Computed properties of Pt8Cu2ZnHg (I4/mmm)

This crystal was built from Pt4NiZn (P4/mmm) by replacing 50% of the Zn by Hg in an ordered pattern, then replacing Ni by Cu.

Structure relaxed by r2SCAN in our DFT code. Relaxed separately: the hybrid HSE06 (our DFT code), PBEsol (our DFT code) and the machine-learned potential MACE-MPA-0.

Computing times, on virtual CPUs of a shared AMD EPYC server
Method | k-points | One run
r2SCAN (our DFT code) | 8×8×8 | 2.8 min on 1 CPU
PBEsol (our DFT code) | 8×8×8 | 1.8 min on 1 CPU
r2SCAN (our DFT code, second run) | 8×8×8 | 2.1 min on 1 CPU
HSE06 (our DFT code) | 8×8×8 | 84 s on 16 CPUs
MACE-MPA-0 | n/a | under 1 s on 1 CPU
One run is the wall time to compute the 12-atom cell from scratch, at fixed geometry with those k-points, plus any analysis of its bands, orbitals and charges, which differs between methods.

HSE06 tends to make a metal's bands too wide and its moments too large, so a GGA is often nearer to measurement. The density of states is a broadened average over interpolated bands, and can be 20% or more from the value at the Fermi level itself.

The crystal is tetragonal, I4/mmm (No. 139), with a = 3.941 Å, c = 22.964 Å. Its sites are Cu 4d (0, 1/2, 1/4); Hg 2b (0, 0, 1/2); Zn 2a (0, 0, 0); Pt 8g (0, 1/2, 0.0867), 4e (0, 0, 0.3262), 4e (0, 0, 0.1746).

Property | Method and value
Formation energy (eV/atom) | r2SCAN gives −0.137, HSE06 gives −0.191, PBEsol gives −0.119, MACE-MPA-0 gives −0.116
Volume per atom (Å³) | r2SCAN gives 14.86, HSE06 gives 14.86, PBEsol gives 14.61, MACE-MPA-0 gives 15.24
Bulk modulus (GPa) | PBEsol gives 233, MACE-MPA-0 gives 195
Density of states within 0.4 eV of E_F (states/eV per atom) | r2SCAN gives 0.88, HSE06 gives 0.57, PBEsol gives 0.94
Shear modulus (GPa) | PBEsol gives 67, MACE-MPA-0 gives 60
Debye temperature from elasticity (K) | PBEsol gives 261, MACE-MPA-0 gives 248

It has no band gap in r2SCAN, and the states at the Fermi level are mainly Pt d. It has none in HSE06 either. VdW-DF2 in the program VASP disagrees on the volume per atom, giving 16.98 Å³.

At 0 K, r2SCAN finds no imaginary vibration at the zone centre.